Relaxed structures: Ga6AlN3As4

In Ga6AlN3As4, every As atom was replaced by Sb or Bi. Each began in the structure of Ga6AlN3As4, and the atoms and the lattice relaxed within its symmetry.

Ga6AlN3Sb4 (Imm2), unstable to distortion according to a learned potential, relaxed in PBEsol (VASP):
{"group": "Imm2", "cell": {"a": 3.649, "b": 3.961, "c": 38.676}, "sites": [["Al", "2a", 0, 0, 0.5649], ["Ga", "2a", 0, 0, 0.1556], ["Ga", "2a", 0, 0, 0.2915], ["Ga", "2a", 0, 0, 0.4269], ["Ga", "2a", 0, 0, 0.7463], ["Ga", "2a", 0, 0, 0.8352], ["Ga", "2a", 0, 0, 0.9717], ["N", "2b", 0, 0.5, 0.2712], ["N", "2b", 0, 0.5, 0.8128], ["N", "2b", 0, 0.5, 0.9517], ["Sb", "2b", 0, 0.5, 0.1138], ["Sb", "2b", 0, 0.5, 0.3835], ["Sb", "2b", 0, 0.5, 0.5224], ["Sb", "2b", 0, 0.5, 0.7026]]}

Ga6AlN3Sb4 (Imm2), held on the lattice of Ga6AlN3As4, relaxed in r2SCAN (VASP):
{"group": "Imm2", "cell": {"a": 3.685, "b": 3.688, "c": 35.481}, "sites": [["Al", "2a", 0, 0, 0.4347], ["Ga", "2a", 0, 0, 0.0274], ["Ga", "2a", 0, 0, 0.1633], ["Ga", "2a", 0, 0, 0.2516], ["Ga", "2a", 0, 0, 0.5722], ["Ga", "2a", 0, 0, 0.7075], ["Ga", "2a", 0, 0, 0.8429], ["N", "2b", 0, 0.5, 0.2284], ["N", "2b", 0, 0.5, 0.5492], ["N", "2b", 0, 0.5, 0.6884], ["Sb", "2b", 0, 0.5, 0.1179], ["Sb", "2b", 0, 0.5, 0.3882], ["Sb", "2b", 0, 0.5, 0.7984], ["Sb", "2b", 0, 0.5, 0.9801]]}

Ga6AlN3Sb4 (Imm2), held on the lattice of Ga6AlN3As4, relaxed in PBEsol (VASP):
{"group": "Imm2", "cell": {"a": 3.677, "b": 3.68, "c": 35.512}, "sites": [["Al", "2b", 0, 0.5, 0.4346], ["Ga", "2b", 0, 0.5, 0.0283], ["Ga", "2b", 0, 0.5, 0.1642], ["Ga", "2b", 0, 0.5, 0.2506], ["Ga", "2b", 0, 0.5, 0.5717], ["Ga", "2b", 0, 0.5, 0.7075], ["Ga", "2b", 0, 0.5, 0.8424], ["N", "2a", 0, 0, 0.228], ["N", "2a", 0, 0, 0.5494], ["N", "2a", 0, 0, 0.6888], ["Sb", "2a", 0, 0, 0.1184], ["Sb", "2a", 0, 0, 0.3878], ["Sb", "2a", 0, 0, 0.7978], ["Sb", "2a", 0, 0, 0.9805]]}
